Relaxed structures from a DFT study of interstitial Fe in GaAs (F-43m)

They can include metastable forms, forms that only their symmetry keeps from distorting, and reference structures, such as a clean host or a free molecule. Many lattices were held, and may come from another functional.

A supercell with the defect (32 As, 1 Fe and 32 Ga atoms, charge +1, net moment 3 μB), relaxed in r2SCAN:
65
Lattice="0 11.3437 0 -11.3437 0 0 0 0 11.3437" pbc="T T T"
Ga -2.819 2.846 0.006
Ga -8.449 2.893 0.013
Ga -0.011 5.688 0.013
Ga -8.496 8.523 0.006
Ga -5.655 11.331 0.013
Ga -0.118 11.223 0.122
As -9.944 1.399 1.393
As -4.242 1.423 1.41
As -7.073 4.27 1.448
As -1.416 4.267 1.418
As -9.92 7.101 1.41
As -4.265 7.077 1.422
As -7.075 9.925 1.418
As -1.496 9.847 1.497
Ga -5.658 2.824 2.842
Ga -0.005 2.846 2.822
Ga -8.518 5.685 2.843
Ga -2.839 5.672 2.84
Ga -5.671 8.504 2.84
Ga -8.496 11.338 2.821
Ga -2.866 0.013 2.867
Ga -11.329 8.477 2.867
As -7.088 1.416 4.246
As -1.409 1.422 4.244
As -9.926 4.254 4.247
As -9.92 9.933 4.244
As -4.251 4.254 4.252
As -7.088 7.091 4.252
As -1.421 7.078 4.266
As -4.265 9.922 4.266
Ga -5.673 0.005 5.674
Ga -2.842 2.824 5.658
Ga -8.485 2.857 5.655
Ga -11.337 5.67 5.674
Ga -5.664 5.678 5.665
Ga -8.518 8.5 5.658
Ga -2.838 8.504 5.672
Ga -0.011 11.331 5.656
As -9.92 1.423 7.049
As -4.245 1.416 7.09
As -7.078 4.264 7.08
As -1.448 4.271 7.072
As -9.926 7.097 7.09
As -4.251 7.091 7.089
As -7.072 9.895 7.073
As -1.417 9.925 7.077
Ga -0.011 2.897 8.447
Ga -8.447 11.331 8.448
Ga -5.654 2.857 8.487
Ga -8.485 5.689 8.487
Ga -2.842 5.686 8.52
Ga -5.657 8.501 8.519
Ga -0.004 8.523 8.498
Ga -2.819 11.338 8.498
As -7.048 1.423 9.921
As -1.388 1.399 9.945
As -9.92 4.294 9.921
As -4.245 4.253 9.928
As -7.088 7.098 9.928
As -1.409 7.1 9.921
As -4.242 9.934 9.921
As -9.944 9.953 9.945
Fe -9.967 1.379 9.961
Ga -5.673 5.669 11.339
Ga -2.866 8.477 11.33

A supercell with the defect (108 As, 1 Fe and 108 Ga atoms, charge +1, net moment 3 μB), relaxed in r2SCAN:
217
Lattice="0 17.0155 0 -17.0155 0 0 0 0 17.0155" pbc="T T T"
Ga -5.673 -0.001 0.001
Ga -8.501 2.837 -0.001
Ga -2.826 2.845 0.01
Ga -14.118 2.897 0.016
Ga -5.67 5.672 0.002
Ga -0.016 5.691 0.016
Ga -14.178 8.514 -0.001
Ga -8.509 8.506 -0.001
Ga -2.839 8.514 0.002
Ga -11.343 11.345 0.002
Ga -5.681 11.334 0
Ga -0.001 11.343 0.001
Ga -14.17 14.189 0.01
Ga -8.501 14.176 0.002
Ga -11.324 16.999 0.016
Ga -0.119 16.897 0.12
As -15.617 1.398 1.396
As -9.917 1.418 1.419
As -4.253 1.42 1.414
As -12.738 4.277 1.448
As -7.089 4.255 1.418
As -1.424 4.266 1.424
As -15.597 7.099 1.419
As -9.925 7.09 1.42
As -4.255 7.093 1.418
As -12.76 9.926 1.418
As -7.095 9.92 1.42
As -1.419 9.928 1.419
As -4.27 12.745 1.425
As -15.595 12.762 1.414
As -9.922 12.76 1.418
As -12.749 15.592 1.424
As -7.087 15.596 1.419
As -1.498 15.518 1.498
Ga -11.33 2.824 2.849
Ga -5.671 2.84 2.836
Ga -0.01 2.846 2.828
Ga -14.192 5.685 2.849
Ga -8.506 5.672 2.836
Ga -2.844 5.683 2.845
Ga -11.343 8.509 2.836
Ga -5.675 8.507 2.838
Ga -0.001 8.514 2.84
Ga -14.176 11.344 2.836
Ga -8.508 11.34 2.838
Ga -2.839 11.337 2.84
Ga -11.332 14.171 2.844
Ga -5.679 14.176 2.84
Ga -14.17 17.005 2.828
Ga -8.501 17.014 2.84
Ga -2.87 0.014 2.871
Ga -17.001 14.145 2.871
As -12.767 1.415 4.251
As -7.086 1.419 4.254
As -1.414 1.42 4.253
As -15.6 4.248 4.251
As -9.922 4.255 4.257
As -4.255 4.255 4.255
As -12.76 7.093 4.257
As -7.091 7.088 4.255
As -1.417 7.093 4.256
As -15.596 9.929 4.254
As -9.927 9.924 4.255
As -4.257 9.922 4.258
As -1.425 12.745 4.27
As -12.76 12.76 4.255
As -7.094 12.758 4.258
As -15.595 15.601 4.253
As -9.922 15.598 4.256
As -4.27 15.59 4.27
Ga -5.681 0 5.682
Ga -0.001 -0.001 5.673
Ga -14.179 2.836 5.671
Ga -8.504 2.836 5.672
Ga -2.836 2.84 5.672
Ga -11.342 5.673 5.672
Ga -5.673 5.673 5.673
Ga -0.002 5.672 5.67
Ga -14.179 8.511 5.672
Ga -8.507 8.508 5.672
Ga -2.838 8.507 5.675
Ga -11.343 11.342 5.673
Ga -5.674 11.341 5.674
Ga 0.001 11.334 5.682
Ga -14.176 14.179 5.672
Ga -8.508 14.178 5.675
Ga -2.839 14.176 5.679
Ga -11.343 17.013 5.67
As -15.597 1.418 7.087
As -9.924 1.417 7.086
As -4.254 1.419 7.087
As -12.761 4.254 7.086
As -7.089 4.254 7.089
As -1.418 4.255 7.089
As -15.598 7.091 7.086
As -9.925 7.09 7.089
As -4.255 7.088 7.091
As -12.761 9.926 7.089
As -7.091 9.924 7.091
As -1.42 9.92 7.096
As -15.596 12.761 7.087
As -9.927 12.76 7.091
As -4.257 12.758 7.094
As -12.76 15.597 7.089
As -7.095 15.595 7.096
As -1.419 15.596 7.088
Ga -14.178 0.001 8.502
Ga -8.508 0.001 8.509
Ga -11.338 2.84 8.5
Ga -5.672 2.836 8.504
Ga 0.001 2.837 8.502
Ga -14.175 5.678 8.5
Ga -8.504 5.674 8.504
Ga -2.836 5.672 8.506
Ga -11.341 8.511 8.504
Ga -5.672 8.508 8.508
Ga 0.002 8.507 8.509
Ga -14.179 11.344 8.504
Ga -8.507 11.343 8.508
Ga -2.838 11.34 8.509
Ga -11.343 14.179 8.506
Ga -5.675 14.178 8.509
Ga -0.001 14.176 8.502
Ga -2.839 17.014 8.502
As -12.757 1.419 9.917
As -7.086 1.417 9.925
As -1.419 1.418 9.917
As -15.596 4.258 9.917
As -9.92 4.255 9.921
As -4.256 4.255 9.923
As -12.76 7.095 9.921
As -7.089 7.09 9.925
As -1.419 7.09 9.925
As -15.598 9.93 9.925
As -9.925 9.926 9.925
As -4.255 9.924 9.927
As -12.76 12.759 9.923
As -7.091 12.76 9.927
As -1.418 12.76 9.922
As -15.597 15.596 9.917
As -9.925 15.596 9.925
As -4.255 15.598 9.922
Ga -11.333 0.011 11.333
Ga -8.5 2.84 11.338
Ga -2.849 2.823 11.33
Ga -14.156 2.859 11.324
Ga -17.004 5.682 11.333
Ga -11.33 5.686 11.33
Ga -5.672 5.673 11.342
Ga -14.175 8.515 11.338
Ga -8.504 8.511 11.341
Ga -2.836 8.509 11.343
Ga -11.342 11.343 11.342
Ga -5.673 11.342 11.343
Ga -0.002 11.345 11.343
Ga -14.192 14.166 11.33
Ga -8.506 14.179 11.343
Ga -2.844 14.171 11.332
Ga -5.67 17.013 11.343
Ga -0.016 16.999 11.324
As -15.594 1.421 12.721
As -12.749 4.266 12.749
As -1.448 4.278 12.738
As -12.738 15.567 12.738
As -1.424 15.592 12.749
As -9.917 1.419 12.758
As -4.251 1.415 12.767
As -7.086 4.254 12.761
As -15.596 7.098 12.758
As -9.92 7.095 12.761
As -4.256 7.093 12.761
As -12.761 9.929 12.761
As -7.089 9.926 12.762
As -1.418 9.926 12.761
As -15.6 12.764 12.767
As -9.922 12.759 12.761
As -4.255 12.761 12.76
As -7.089 15.597 12.761
Ga -0.016 2.899 14.117
Ga -14.117 16.999 14.117
Ga -8.501 0.001 14.178
Ga -5.671 2.836 14.179
Ga -11.324 2.859 14.157
Ga -14.156 5.691 14.157
Ga -8.5 5.677 14.176
Ga -2.849 5.686 14.192
Ga -11.338 8.515 14.176
Ga -5.671 8.511 14.179
Ga 0.001 8.514 14.178
Ga -14.179 11.344 14.179
Ga -8.504 11.344 14.179
Ga -2.836 11.344 14.176
Ga -11.33 14.167 14.192
Ga -5.671 14.18 14.176
Ga -0.01 14.189 14.17
Ga -2.827 17.006 14.17
Fe -15.634 1.381 15.632
As -12.721 1.421 15.594
As -7.087 1.418 15.598
As -1.394 1.399 15.617
As -4.251 4.248 15.601
As -15.594 4.294 15.594
As -9.917 4.258 15.596
As -12.758 7.098 15.596
As -7.085 7.091 15.598
As -1.419 7.098 15.597
As -15.597 9.928 15.598
As -9.924 9.93 15.598
As -4.254 9.929 15.597
As -12.767 12.764 15.601
As -7.086 12.762 15.597
As -1.414 12.762 15.596
As -15.617 15.621 15.617
As -9.917 15.596 15.597
As -4.253 15.601 15.596
Ga -11.333 5.682 17.005
Ga -2.87 14.145 17.001

A supercell with the defect (32 As, 1 Fe and 32 Ga atoms, charge +1, net moment 3 μB), relaxed in PBEsol with r2SCAN's correction to the forces for the k-mesh:
65
Lattice="0 11.3667 0 -11.3667 0 0 0 0 11.3667" pbc="T T T"
Ga -2.818 2.841 0.01
Ga -0.003 5.656 0.012
Ga -8.5 8.509 0.02
Ga -11.358 11.327 0.04
Ga -5.663 11.34 0.027
Ga -8.467 2.835 0.051
As -4.254 1.425 1.421
As -7.096 4.296 1.427
As -1.422 4.261 1.438
As -9.949 7.098 1.416
As -4.257 7.103 1.421
As -7.091 9.933 1.434
As -1.442 9.944 1.423
As -9.94 1.414 1.453
Ga -5.694 2.837 2.834
Ga -2.844 5.688 2.846
Ga -11.363 8.534 2.833
Ga -2.843 0.01 2.855
Ga -0.009 2.851 2.858
Ga -8.537 5.69 2.855
Ga -5.673 8.515 2.852
Ga -8.5 11.347 2.858
As -4.28 4.268 4.244
As -1.418 7.118 4.249
As -7.102 1.424 4.273
As -1.407 1.414 4.276
As -9.935 4.249 4.275
As -7.103 7.103 4.264
As -4.257 9.946 4.263
As -9.949 9.951 4.269
Ga -2.876 2.826 5.649
Ga -5.664 0.011 5.679
Ga -8.517 2.836 5.713
Ga -11.342 5.714 5.653
Ga -5.684 5.685 5.681
Ga -8.537 8.512 5.676
Ga -2.843 8.521 5.679
Ga -0.003 11.355 5.711
As -1.509 4.354 7.014
As -4.247 1.417 7.116
As -7.089 4.262 7.104
As -9.935 7.092 7.117
As -4.28 7.122 7.099
As -7.095 9.939 7.07
As -1.422 9.928 7.106
As -9.973 1.442 7.159
Ga -0.133 2.965 8.404
Ga -5.667 2.853 8.514
Ga -8.516 5.655 8.53
Ga -2.876 5.719 8.541
Ga -5.693 8.533 8.529
Ga -0.009 8.509 8.516
Ga -8.465 11.314 8.531
Ga -2.818 11.357 8.526
As -1.38 1.444 9.922
Fe -9.998 1.474 9.887
As -9.972 4.209 9.925
As -7.101 7.094 9.943
As -4.254 9.946 9.942
As -7.063 1.412 9.954
As -4.247 4.251 9.95
As -1.407 7.091 9.952
As -9.94 9.913 9.952
Ga -5.664 5.687 11.356
Ga -2.843 8.512 11.357
